Relaxed structures: YInGa2N4

In YInGa2N4, one Y atom in 4 was replaced by Ca, Hf or Pb. All runs used one cell of 32 atoms, in which the atoms and the lattice relaxed.

YInGa2N4 (I-4), relaxed in PBEsol (Quantum ESPRESSO):
{"group": "I-4", "cell": {"a": 4.873, "c": 9.264}, "sites": [["Ga", "2a", 0, 0, 0], ["Ga", "2c", 0, 0.5, 0.25], ["In", "2b", 0, 0, 0.5], ["N", "8g", 0.2088, 0.2559, 0.1225], ["Y", "2d", 0, 0.5, 0.75]]}

Ca substituting for Y in YInGa2N4 (I-4), 1 in 4, spin-polarized, relaxed in r2SCAN (VASP):
{"group": "I-4", "cell": {"a": 6.916, "c": 18.646}, "sites": [["Ca", "2d", 0, 0.5, 0.75], ["Ga", "4e", 0, 0, 0.2517], ["Ga", "4f", 0, 0.5, 0.5006], ["Ga", "8g", 0.2486, 0.2507, 0.1246], ["In", "8g", 0.2494, 0.2501, 0.8751], ["N", "8g", 0.0176, 0.2754, 0.0631], ["N", "8g", 0.0179, 0.7734, 0.3142], ["N", "8g", 0.0186, 0.7847, 0.816], ["N", "8g", 0.0186, 0.2739, 0.5641], ["Y", "2a", 0, 0, 0], ["Y", "2b", 0, 0, 0.5], ["Y", "2c", 0, 0.5, 0.25]]}

Ca substituting for Y in YInGa2N4 (I-4), 1 in 4, spin-polarized, relaxed in PBEsol (Quantum ESPRESSO):
{"group": "I-4", "cell": {"a": 6.882, "c": 18.602}, "sites": [["Ca", "2d", 0, 0.5, 0.75], ["Ga", "4e", 0, 0, 0.2517], ["Ga", "4f", 0, 0.5, 0.5005], ["Ga", "8g", 0.249, 0.2504, 0.1248], ["In", "8g", 0.2491, 0.25, 0.875], ["N", "8g", 0.0172, 0.2745, 0.0631], ["N", "8g", 0.0173, 0.7726, 0.3142], ["N", "8g", 0.0179, 0.7833, 0.8157], ["N", "8g", 0.018, 0.2732, 0.564], ["Y", "2a", 0, 0, 0], ["Y", "2b", 0, 0, 0.5], ["Y", "2c", 0, 0.5, 0.25]]}

Hf substituting for Y in YInGa2N4 (I-4), 1 in 4, relaxed in r2SCAN (VASP):
{"group": "I-4", "cell": {"a": 6.88, "c": 18.762}, "sites": [["Ga", "4e", 0, 0, 0.2525], ["Ga", "4f", 0, 0.5, 0.0022], ["Ga", "8g", 0.2462, 0.2496, 0.6257], ["Hf", "2d", 0, 0.5, 0.75], ["In", "8g", 0.2463, 0.7494, 0.6253], ["N", "8g", 0.0184, 0.7739, 0.3138], ["N", "8g", 0.0189, 0.7568, 0.8079], ["N", "8g", 0.019, 0.2701, 0.0663], ["N", "8g", 0.0197, 0.2758, 0.5627], ["Y", "2a", 0, 0, 0], ["Y", "2b", 0, 0, 0.5], ["Y", "2c", 0, 0.5, 0.25]]}

Hf substituting for Y in YInGa2N4 (I-4), 1 in 4, relaxed in PBEsol (Quantum ESPRESSO):
{"group": "I-4", "cell": {"a": 6.853, "c": 18.705}, "sites": [["Ga", "4e", 0, 0, 0.2524], ["Ga", "4f", 0, 0.5, 0.0022], ["Ga", "8g", 0.2466, 0.2497, 0.6254], ["Hf", "2d", 0, 0.5, 0.75], ["In", "8g", 0.2465, 0.7496, 0.6252], ["N", "8g", 0.0179, 0.7731, 0.3138], ["N", "8g", 0.0182, 0.2696, 0.066], ["N", "8g", 0.0183, 0.7577, 0.8083], ["N", "8g", 0.019, 0.2751, 0.5627], ["Y", "2a", 0, 0, 0], ["Y", "2b", 0, 0, 0.5], ["Y", "2c", 0, 0.5, 0.25]]}

Pb substituting for Y in YInGa2N4 (I-4), 1 in 4, spin-polarized, relaxed in r2SCAN (VASP):
{"group": "I-4", "cell": {"a": 6.907, "c": 18.767}, "sites": [["Ga", "4e", 0, 0, 0.2518], ["Ga", "4f", 0, 0.5, 0.5003], ["Ga", "8g", 0.2477, 0.7503, 0.3758], ["In", "8g", 0.2494, 0.2495, 0.3755], ["N", "8g", 0.0179, 0.7736, 0.314], ["N", "8g", 0.0183, 0.2738, 0.5638], ["N", "8g", 0.0184, 0.781, 0.8154], ["N", "8g", 0.0184, 0.2747, 0.0634], ["Pb", "2d", 0, 0.5, 0.75], ["Y", "2a", 0, 0, 0], ["Y", "2b", 0, 0, 0.5], ["Y", "2c", 0, 0.5, 0.25]]}

Pb substituting for Y in YInGa2N4 (I-4), 1 in 4, spin-polarized, relaxed in PBEsol (Quantum ESPRESSO):
{"group": "I-4", "cell": {"a": 6.871, "c": 18.741}, "sites": [["Ga", "4e", 0, 0, 0.252], ["Ga", "4f", 0, 0.5, 0.5003], ["Ga", "8g", 0.2481, 0.7504, 0.3757], ["In", "8g", 0.2492, 0.2497, 0.3755], ["N", "8g", 0.0175, 0.7727, 0.314], ["N", "8g", 0.0175, 0.7798, 0.8151], ["N", "8g", 0.0178, 0.2731, 0.5637], ["N", "8g", 0.018, 0.2738, 0.0634], ["Pb", "2d", 0, 0.5, 0.75], ["Y", "2a", 0, 0, 0], ["Y", "2b", 0, 0, 0.5], ["Y", "2c", 0, 0.5, 0.25]]}
